Relaxed structures: InGaP2

Biaxial strain was applied to InGaP2 in the (001) plane. Positive strain is tensile. Indices refer to the conventional cell of the ordered crystal (P-4m2). The atoms and the rest of the lattice relaxed, so that the only stress is the imposed one.

InGaP2 (P-4m2), -1.5% biaxial strain in the (001) plane, relaxed in PBE (VASP):
{"group": "P-4m2", "cell": {"a": 3.98, "c": 5.846}, "sites": [["Ga", "1a", 0, 0, 0], ["In", "1c", 0.5, 0.5, 0.5], ["P", "2g", 0, 0.5, 0.2291]]}

InGaP2 (P-4m2), +1.5% biaxial strain in the (001) plane, relaxed in PBE (VASP):
{"group": "P-4m2", "cell": {"a": 4.101, "c": 5.684}, "sites": [["Ga", "1a", 0, 0, 0], ["In", "1c", 0.5, 0.5, 0.5], ["P", "2g", 0, 0.5, 0.2294]]}

InGaP2 (P-4m2), +3% biaxial strain in the (001) plane, relaxed in PBE (VASP):
{"group": "P-4m2", "cell": {"a": 4.162, "c": 5.6}, "sites": [["Ga", "1a", 0, 0, 0], ["In", "1c", 0.5, 0.5, 0.5], ["P", "2g", 0, 0.5, 0.2294]]}

InGaP2 (P-4m2), +3% biaxial strain in the (001) plane, other dimensions held, relaxed in PBE (VASP):
{"group": "P-4m2", "cell": {"a": 4.162, "c": 5.765}, "sites": [["Ga", "1a", 0, 0, 0], ["In", "1c", 0.5, 0.5, 0.5], ["P", "2g", 0, 0.5, 0.2301]]}
